AgInSn (P3m1)

AgInSn was derived from CuInSn (Cm; itself made from In by substitution) by replacing Cu by Ag.

The geometry is from PBEsol (VASP, 500 eV cutoff) under symmetry constraints. Values from the machine-learned potential SevenNet-l3i5 follow a separate relaxation.

Computing times, on virtual CPUs of a shared server
Method | k-points | One run
PBEsol (VASP) | 12×12×6 | 95 s on 1 CPU
SevenNet-l3i5 | n/a | under 1 s on 1 CPU
One run is the wall time to compute the 3-atom cell from scratch, at fixed geometry with those k-points, plus any analysis of its bands, orbitals and charges, which differs between methods.

The density of states is a broadened average over interpolated bands, and can be 20% or more from the value at the Fermi level itself. The Fermi velocity is from interpolated bands, which at times puts it 10 to 20% too low.

Property | PBEsol | SevenNet-l3i5
Formation energy (eV/atom) | 0.026 | 0.017
Volume per atom (Å³) | 22.54 | 24.45
Bulk modulus (GPa) | n/a | 50
Density of states at E_F (states/eV per atom) | 0.43 | n/a
Mean Fermi velocity (10⁵ m/s) | 9.7 | n/a

It has no band gap in PBEsol.

At 0 K, SevenNet-l3i5 finds a vibration that is very soft or unstable. In PBEsol it is unstable against its elements.

data_AgInSn
_symmetry_space_group_name_H-M 'P3m1'
_symmetry_Int_Tables_number 156
_cell_length_a 3.363
_cell_length_b 3.363
_cell_length_c 6.906
_cell_angle_alpha 90
_cell_angle_beta 90
_cell_angle_gamma 120
loop_
_atom_site_label
_atom_site_fract_x
_atom_site_fract_y
_atom_site_fract_z
Ag1 0.3333 0.6667 0.3355
In1 0.6667 0.3333 0.6456
Sn1 0 0 0.0189